Relaxed structures: CdB2CGe

In CdB2CGe, every Cd atom was replaced by Mg, Zn or Hg. Each began in the structure of CdB2CGe, and the atoms and the lattice relaxed within its symmetry.

MgB2CGe (Pmn21), held on the lattice of CdB2CGe, relaxed in PBEsol (GPAW):
{"group": "Pmn2_1", "cell": {"a": 2.831, "b": 10.497, "c": 4.608}, "sites": [["B", "2a", 0, 0.5998, 0.8522], ["B", "2a", 0, 0.9903, 0.2739], ["C", "2a", 0, 0.0174, 0.6078], ["Ge", "2a", 0, 0.5619, 0.3595], ["Mg", "2a", 0, 0.8202, 0.9067]]}
